Relaxed structures: Al2SeS

The amount of Cd in a sheet of Al2SeS was varied, by putting it in place of one Al atom (next to 1 Al and 3 S) in cells of 48, 28 and 16 atoms. In each cell the atoms and the in-plane lattice relaxed.

Cd substituting for Al (next to 1 Al and 3 S) in a sheet of Al2SeS, 4.17% Cd, spin-polarized, relaxed in PBEsol (GPAW):
48
Lattice="10.9701 -6.3336 0 0 12.6672 0 0 0 17.8417" pbc="T T F"
Se 3.667 -2.113 6.471
Se 7.316 -2.112 6.504
Se 5.492 1.047 6.471
Se 9.146 1.065 6.471
Se 3.655 4.221 6.504
Se 7.303 4.221 6.471
Se 1.825 7.399 6.471
Se 5.479 7.381 6.471
Se 0 10.558 6.504
Se 1.874 1.029 6.577
Se 0 4.275 6.577
Se 9.096 7.363 6.577
Al 0 2.111 7.591
Al 5.48 -1.053 7.708
Al 9.092 -1.004 7.745
Al 3.727 2.129 7.745
Al 7.313 2.111 7.687
Al 9.122 5.209 7.745
Al 1.878 5.33 7.745
Al 5.49 5.281 7.708
Al 0 8.439 7.708
Al 3.657 8.445 7.687
Al 7.244 8.462 7.745
Al 1.848 11.542 7.745
Al 5.502 -1.065 10.297
Al 9.132 -0.988 10.321
Cd 0 2.111 10.326
Al 3.721 2.086 10.321
Al 7.313 2.111 10.278
Al 9.088 5.235 10.321
Al 1.839 5.346 10.321
Al 5.468 5.268 10.297
Al 3.657 8.445 10.278
Al 7.249 8.42 10.321
Al 0 8.464 10.297
Al 1.882 11.569 10.321
S 7.323 -2.116 11.314
S 1.993 0.961 11.331
S 5.542 1.033 11.331
S 9.133 1.116 11.331
S 3.648 4.217 11.314
S 7.266 4.184 11.331
S 0 4.413 11.331
S 8.977 7.294 11.331
S 1.837 7.45 11.331
S 5.428 7.367 11.331
S 3.705 10.518 11.331
S 0 10.567 11.314

Cd substituting for Al (next to 1 Al and 3 S) in a sheet of Al2SeS, 7.14% Cd, spin-polarized, relaxed in PBEsol (GPAW):
28
Lattice="-9.1834 3.1812 0 1.8367 -9.5437 0 0 0 17.8417" pbc="T T F"
Se -1.821 -5.302 6.47
Se -3.681 -2.135 6.47
Se -0.008 -2.107 6.47
Se -5.51 1.06 6.453
Se -0.052 -8.501 6.574
Se -5.469 -5.338 6.574
Se -7.336 -2.067 6.574
Al -7.347 -4.242 7.579
Al -1.91 -7.386 7.735
Al -3.61 -4.225 7.73
Al -0.046 -4.195 7.73
Al -1.854 -1.124 7.73
Al -5.442 -1.016 7.735
Al -7.342 2.039 7.735
Al -1.893 -7.414 10.319
Al -3.607 -4.281 10.309
Cd -7.347 -4.242 10.309
Al 0.001 -4.165 10.309
Al -1.904 -1.098 10.309
Al -5.474 -1.016 10.319
Al -7.327 2.067 10.319
S -0.166 -8.569 11.294
S -5.353 -5.403 11.294
S -1.772 -5.297 11.326
S -3.701 -2.179 11.326
S -0.037 -2.068 11.326
S -7.338 -1.934 11.294
S -5.51 1.06 11.364

Cd substituting for Al (next to 1 Al and 3 S) in a sheet of Al2SeS, 12.5% Cd, spin-polarized, relaxed in PBEsol (GPAW):
16
Lattice="7.413 0 0 -3.7065 6.4198 0 0 0 17.8417" pbc="T T F"
Se 1.895 1.046 6.513
Se 5.518 1.046 6.513
Se 0 4.328 6.513
Se 3.706 4.28 6.554
Al 0 2.14 7.514
Al 3.706 2.15 7.77
Al -1.862 5.345 7.77
Al 1.862 5.345 7.77
Cd 0 2.14 10.226
Al 3.707 2.095 10.347
Al -1.815 5.372 10.347
Al 1.815 5.372 10.347
S 3.706 4.28 11.244
S 1.937 1.021 11.329
S 5.476 1.021 11.329
S 0 4.377 11.329
